Trigonal FePd2O6 from first principles

The starting structure is a calculated one from the Alexandria database (agm003505377).

Method
We optimised the atoms and lattice with plane-wave r2SCAN+rVV10 in our DFT code, keeping the symmetry. We then ran PBEsol+SOC (VASP) on the result. For comparison we relaxed it with rVV10 (our DFT code).

Computing times, on virtual CPUs of a shared AMD EPYC server
Method | k-points | One run
r2SCAN+rVV10 (our DFT code) | 5×5×6 | 40 s on 1 CPU
r2SCAN+rVV10 (VASP) | 5×5×6 | not given
rVV10 (our DFT code) | 5×5×6 | 34 s on 1 CPU
PBEsol+SOC (VASP) | 5×5×6 | not given
r2SCAN (our DFT code) | 5×5×6 | 23 s on 1 CPU
v2-sregTM (VASP) | 5×5×6 | not given
HSE12 (VASP) | 3×3×3 | not given
HSE06 (VASP) | 3×3×3 | not given
One run is the wall time to compute the 9-atom cell from scratch, at fixed geometry with those k-points, plus any analysis of its bands, orbitals and charges, which differs between methods.

r2SCAN+rVV10 often misses the gap of magnetic compounds like this one. Bulk FePd2O6 was computed with parallel spins. At its relaxed geometry under rVV10, the lower of two antiparallel starts ends within 15 meV per magnetic atom, so the true order is left open. That test may not hold for r2SCAN+rVV10, which finds much larger moments.

Structure
data_FePd2O6
_symmetry_space_group_name_H-M 'P-31m'
_symmetry_Int_Tables_number 162
_cell_length_a 5.213
_cell_length_b 5.213
_cell_length_c 4.15
_cell_angle_alpha 90
_cell_angle_beta 90
_cell_angle_gamma 120
loop_
_atom_site_label
_atom_site_fract_x
_atom_site_fract_y
_atom_site_fract_z
O1 0 0.3264 0.2313
Fe1 0 0 0
Pd1 0.3333 0.6667 0

Fe has 6 O at 1.95 Å; Pd has 6 O at 2.00 Å.

Stability
At 0 K, rVV10 finds it unstable, with imaginary vibration at the zone centre (down to 449i cm⁻¹).

Properties
Property | Method and value
Formation energy (eV/atom) | r2SCAN+rVV10 gives −0.703
Spin moment per atom (μB) | r2SCAN+rVV10 gives 0.44, rVV10 gives 0.22, PBEsol+SOC gives 0.22
Volume per atom (Å³) | r2SCAN+rVV10 gives 10.85

It has no band gap in r2SCAN+rVV10. In VASP, r2SCAN+rVV10 converged to another spin state. PBEsol+DMFT in the program w2dynamics has no result, as its Monte Carlo chains stayed in different states.